Relaxed structures: Re2SSeTe2

In a sheet of Re2SSeTe2, one S atom in 6 was replaced by As or Po. All runs used one cell of 36 atoms, in which the atoms and the in-plane lattice relaxed.

A sheet of Re2SSeTe2, relaxed in r2SCAN (our DFT code):
36
Lattice="10.2701 -5.9767 0 0.5051 11.9384 0 0 0 16.4928" pbc="T T F"
S 7.091 -0.846 6.527
S 3.836 5.126 6.527
S 0.581 11.097 6.527
Se 8.526 -4.078 6.6
Se 5.271 1.894 6.6
Se 2.016 7.866 6.6
Te 1.912 2.118 6.696
Te 8.927 2.113 6.696
Te 5.672 8.085 6.696
Te 3.444 -1.086 6.861
Te 10.459 -1.091 6.861
Te 7.204 4.881 6.861
Re 7.185 -2.531 8.165
Re 5.665 -0.055 8.215
Re 3.93 3.441 8.165
Re 2.41 5.917 8.215
Re 9.425 5.912 8.215
Re 0.675 9.412 8.165
Re 10.1 -3.451 8.327
Re 1.35 0.05 8.278
Re 8.365 0.045 8.278
Re 6.845 2.521 8.327
Re 5.11 6.016 8.278
Re 3.59 8.493 8.327
Te 3.571 1.081 9.632
Te 7.331 7.048 9.632
Te 0.316 7.053 9.632
Te 5.103 -2.123 9.796
Te 1.848 3.848 9.796
Te 8.863 3.843 9.796
Se 8.759 -1.904 9.893
Se 5.504 4.068 9.893
Se 2.249 10.04 9.893
S 10.194 -5.136 9.966
S 6.939 0.836 9.966
S 3.684 6.808 9.966

A sheet of Re2SSeTe2, relaxed in HSE06 (VASP):
36
Lattice="10.1677 -5.9219 0 0.5059 11.8389 0 0 0 16.4928" pbc="T T F"
S 7.033 -0.828 6.531
S 3.812 5.092 6.531
S 0.591 11.013 6.531
Se 8.44 -4.046 6.607
Se 5.219 1.874 6.607
Se 1.999 7.794 6.607
Te 1.903 2.106 6.718
Te 8.851 2.104 6.718
Te 5.63 8.025 6.718
Te 3.405 -1.081 6.881
Te 10.352 -1.083 6.881
Te 7.131 4.838 6.881
Re 7.119 -2.507 8.162
Re 5.606 -0.055 8.211
Re 3.898 3.414 8.162
Re 2.385 5.865 8.211
Re 9.332 5.864 8.211
Re 0.677 9.334 8.162
Re 9.996 -3.417 8.33
Re 1.341 0.053 8.282
Re 8.288 0.052 8.282
Re 6.776 2.503 8.33
Re 5.068 5.972 8.282
Re 3.555 8.424 8.33
Te 3.543 1.079 9.612
Te 0.322 7 9.612
Te 7.269 6.998 9.612
Te 5.044 -2.108 9.775
Te 1.823 3.813 9.775
Te 8.77 3.811 9.775
Se 8.675 -1.877 9.885
Se 5.454 4.043 9.885
Se 2.234 9.963 9.885
S 10.082 -5.096 9.962
S 6.862 0.825 9.962
S 3.641 6.745 9.962

As substituting for S in a sheet of Re2SSeTe2, 1 in 6, relaxed in r2SCAN (our DFT code):
36
Lattice="10.2524 -5.9509 0 0.5169 11.9085 0 0 0 16.4928" pbc="T T F"
As 3.834 5.102 6.333
S 7.086 -0.839 6.521
S 0.595 11.075 6.521
Se 8.518 -4.046 6.593
Se 5.275 1.897 6.591
Se 2.03 7.854 6.59
Te 1.925 2.118 6.704
Te 8.917 2.116 6.702
Te 5.661 8.047 6.702
Te 3.445 -1.08 6.854
Te 10.463 -1.067 6.85
Te 7.199 4.88 6.863
Re 7.176 -2.517 8.162
Re 5.661 -0.047 8.212
Re 3.955 3.417 8.158
Re 2.413 5.931 8.208
Re 9.424 5.921 8.21
Re 0.685 9.393 8.159
Re 10.089 -3.423 8.334
Re 1.346 0.045 8.291
Re 8.353 0.046 8.288
Re 6.837 2.522 8.343
Re 5.104 5.999 8.302
Re 3.585 8.477 8.346
Te 3.557 1.069 9.656
Te 10.553 1.085 9.653
Te 7.325 7.038 9.657
Te 5.095 -2.117 9.799
Te 1.866 3.848 9.8
Te 8.856 3.844 9.794
Se 8.743 -1.899 9.903
Se 5.505 4.057 9.917
Se 2.245 10.008 9.91
S 10.175 -5.103 9.976
S 6.925 0.836 9.98
S 3.679 6.798 9.99

Po substituting for S in a sheet of Re2SSeTe2, 1 in 6, relaxed in r2SCAN (our DFT code):
36
Lattice="10.2934 -5.9988 0 0.5087 11.9869 0 0 0 16.4928" pbc="T T F"
Po 3.845 5.134 5.988
Se 8.54 -4.092 6.644
S 7.114 -0.854 6.567
Se 5.301 1.849 6.609
Se 1.989 7.946 6.613
S 0.581 11.147 6.569
Te 1.898 2.089 6.715
Te 8.954 2.116 6.727
Te 5.712 8.167 6.717
Te 3.446 -1.081 6.894
Te 10.451 -1.099 6.88
Te 7.257 4.894 6.886
Re 3.946 3.411 8.12
Re 7.208 -2.534 8.21
Re 2.394 5.96 8.17
Re 5.135 6.056 8.227
Re 0.668 9.466 8.207
Re 5.684 -0.06 8.252
Re 1.349 0.049 8.323
Re 8.387 0.047 8.314
Re 6.865 2.526 8.335
Re 9.449 5.942 8.257
Re 3.602 8.53 8.323
Re 10.127 -3.463 8.354
Te 0.337 7.083 9.647
Te 7.331 7.073 9.646
Te 3.584 1.103 9.65
Te 5.11 -2.139 9.821
Te 1.875 3.877 9.762
Te 8.873 3.86 9.828
Se 5.497 4.095 9.846
Se 8.793 -1.909 9.93
S 3.698 6.816 9.919
Se 2.268 10.069 9.918
S 10.217 -5.143 10.009
S 6.954 0.856 9.997
